Relaxed structures: Sr3NiIrO6

One point defect at a time was put into Sr3NiIrO6: Ir vacancy; Ir interstitial. The perfect cell has 44 atoms. Its lattice was held, and the atoms relaxed.

Sr3NiIrO6 (R-3c), spin-polarized, relaxed in r2SCAN:
{"group": "R-3c", "cell": {"a": 9.611, "c": 11.06}, "sites": [["Ir", "6b", 0, 0, 0], ["Ni", "6a", 0, 0, 0.25], ["O", "36f", 0.0252, 0.1743, 0.8854], ["Sr", "18e", 0, 0.3655, 0.75]]}

Sr3NiIrO6 (R-3c), spin-polarized, relaxed in PBEsol (doubtful):
{"group": "R-3c", "cell": {"a": 9.447, "c": 11.211}, "sites": [["Ir", "6b", 0, 0, 0], ["Ni", "6a", 0, 0, 0.25], ["O", "36f", 0.0202, 0.1704, 0.8846], ["Sr", "18e", 0, 0.3628, 0.75]]}

Sr3NiIrO6 (R-3c), spin-polarized, relaxed in r2SCAN+rVV10:
{"group": "R-3c", "cell": {"a": 9.571, "c": 11.013}, "sites": [["Ir", "6b", 0, 0, 0], ["Ni", "6a", 0, 0, 0.25], ["O", "36f", 0.0253, 0.1749, 0.8851], ["Sr", "18e", 0, 0.3664, 0.75]]}

A neutral Ir interstitial in Sr3NiIrO6 (R-3c), 44-atom cell, spin-polarized, relaxed in r2SCAN:
45
Lattice="4.8057 2.7746 -7.3732 -4.8057 2.7746 -7.3732 0 5.5491 7.3732" pbc="T T T"
Ir 0.424 6.284 -11.981
O 1.631 5.547 -10.476
O -0.631 7.063 -10.456
O -0.993 4.181 -10.256
Ir 0.01 5.575 -9.191
O 0.639 4.147 -7.93
O -1.528 5.763 -7.935
O 0.977 6.826 -7.936
Sr 1.747 2.503 -6.48
Ni 0.037 5.56 -6.431
Sr 1.769 8.595 -6.438
O -0.688 9.554 -6.333
O -3.179 2.984 -6.134
O 3.988 4.186 -6.113
O 1.012 4.311 -4.971
O -1.546 5.267 -4.989
O 0.555 7.027 -4.967
Sr -1.178 2.784 -4.598
Sr 3 5.921 -4.619
Sr -1.99 7.651 -4.608
Ni -0.732 9.83 -4.608
Ir 0.015 5.546 -3.688
Sr 1.753 3.055 -2.779
Sr 1.294 8.313 -2.736
Sr -2.957 5.316 -2.611
O -0.53 4.092 -2.391
O 1.567 5.809 -2.422
O -0.949 6.782 -2.387
O 0.617 1.484 -1.281
O -3.857 7.107 -1.281
O 3.272 8.176 -1.286
Sr 3.502 5.559 -0.976
Sr -1.738 2.54 -0.922
Ni 0.022 5.588 -0.922
Sr -1.743 8.587 -0.868
Ir 0.017 0.022 -0.025
O -0.997 4.361 0.548
O 1.542 5.344 0.543
O -0.558 7.036 0.579
Sr 1.277 2.872 0.767
Ir -0.01 5.56 1.845
O 0.528 4.069 3.146
O -1.578 5.806 3.128
O 1.002 6.768 3.123
Ni -0.009 5.587 4.587

A neutral Ir interstitial in Sr3NiIrO6 (R-3c), 44-atom cell, spin-polarized, relaxed in PBEsol:
45
Lattice="4.7235 2.7271 -7.4738 -4.7235 2.7271 -7.4738 0 5.4543 7.4738" pbc="T T T"
Ir 0.461 6.252 -12.145
O 1.575 5.48 -10.605
O -0.588 6.926 -10.567
O -0.95 4.108 -10.399
Ir 0.025 5.477 -9.282
O 0.642 4.079 -7.998
O -1.482 5.63 -8.007
O 0.94 6.726 -8.034
Sr 1.703 2.459 -6.556
Ni 0.013 5.444 -6.501
Sr 1.71 8.434 -6.519
O -0.691 9.413 -6.417
O -3.155 2.954 -6.249
O 3.959 4.104 -6.211
O 0.967 4.196 -5.005
O -1.52 5.207 -5.04
O 0.577 6.855 -5.04
Sr -1.205 2.733 -4.664
Sr 2.97 5.777 -4.678
Sr -1.921 7.58 -4.671
Ni -0.665 9.757 -4.671
Ir 0.017 5.437 -3.732
Sr 1.726 2.971 -2.823
Sr 1.277 8.159 -2.786
Sr -2.907 5.257 -2.637
O 1.552 5.647 -2.471
O -0.554 4.039 -2.416
O -0.888 6.679 -2.425
O 0.632 1.45 -1.308
O -3.831 6.986 -1.335
O 3.212 8.05 -1.344
Sr 3.429 5.468 -0.982
Sr -1.706 2.499 -0.934
Ni 0.007 5.467 -0.934
Sr -1.703 8.431 -0.887
Ir 0.007 0.033 -0.06
O -0.949 4.267 0.548
O 1.504 5.297 0.557
O -0.609 6.895 0.603
Sr 1.282 2.838 0.769
Ir -0.024 5.46 1.864
O -1.573 5.663 3.136
O 0.546 4.015 3.171
O 0.925 6.654 3.172
Ni -0.016 5.461 4.633

A neutral Ir interstitial in Sr3NiIrO6 (R-3c), 44-atom cell, spin-polarized, relaxed in r2SCAN+rVV10:
45
Lattice="4.7856 2.7629 -7.342 -4.7856 2.7629 -7.342 0 5.5259 7.342" pbc="T T T"
Ir 0.42 6.254 -11.931
O 1.631 5.513 -10.435
O -0.636 7.04 -10.416
O -1 4.161 -10.211
Ir 0.009 5.553 -9.158
O 0.639 4.126 -7.902
O -1.527 5.742 -7.907
O 0.976 6.8 -7.904
Sr 1.743 2.486 -6.453
Ni 0.039 5.542 -6.41
Sr 1.769 8.566 -6.41
O -0.682 9.504 -6.309
O -3.156 2.969 -6.103
O 3.959 4.169 -6.085
O 1.009 4.293 -4.96
O -1.547 5.24 -4.977
O 0.549 7.005 -4.954
Sr -1.162 2.77 -4.576
Sr 2.98 5.904 -4.601
Sr -1.984 7.615 -4.589
Ni -0.735 9.779 -4.589
Ir 0.012 5.523 -3.677
Sr 1.748 3.052 -2.767
Sr 1.282 8.278 -2.725
Sr -2.939 5.292 -2.601
O -0.532 4.073 -2.379
O 1.561 5.784 -2.412
O -0.945 6.76 -2.375
O 0.615 1.482 -1.274
O -3.835 7.075 -1.271
O 3.254 8.142 -1.275
Sr 3.492 5.537 -0.976
Sr -1.733 2.524 -0.918
Ni 0.023 5.565 -0.918
Sr -1.736 8.556 -0.859
Ir 0.019 0.021 -0.02
O -0.992 4.339 0.543
O 1.541 5.324 0.539
O -0.557 7.007 0.576
Sr 1.266 2.864 0.765
Ir -0.008 5.535 1.841
O 0.525 4.043 3.142
O -1.572 5.783 3.124
O 1.006 6.741 3.118
Ni -0.006 5.568 4.575
